Relaxed structures: ZrH2

In ZrH2, every H atom was replaced by Cl or Br. Each began in the structure of ZrH2, and the atoms and the lattice relaxed within its symmetry.

ZrH2 (I4/mmm), relaxed in PBE (GPAW):
{"group": "I4/mmm", "cell": {"a": 3.528, "c": 4.402}, "sites": [["H", "4d", 0, 0.5, 0.25], ["Zr", "2a", 0, 0, 0]]}

ZrCl2 (Fm-3m), relaxed in PBEsol (VASP):
{"group": "Fm-3m", "cell": {"a": 6.22}, "sites": [["Cl", "8c", 0.25, 0.25, 0.25], ["Zr", "4a", 0, 0, 0]]}

ZrBr2 (Fm-3m), relaxed in PBEsol (VASP):
{"group": "Fm-3m", "cell": {"a": 6.597}, "sites": [["Br", "8c", 0.25, 0.25, 0.25], ["Zr", "4a", 0, 0, 0]]}

ZrBr2 (Fm-3m), relaxed in PBE (GPAW):
{"group": "Fm-3m", "cell": {"a": 6.72}, "sites": [["Br", "8c", 0.25, 0.25, 0.25], ["Zr", "4a", 0, 0, 0]]}

ZrBr2 (Fm-3m), relaxed in r2SCAN (GPAW):
{"group": "Fm-3m", "cell": {"a": 6.726}, "sites": [["Br", "8c", 0.25, 0.25, 0.25], ["Zr", "4a", 0, 0, 0]]}
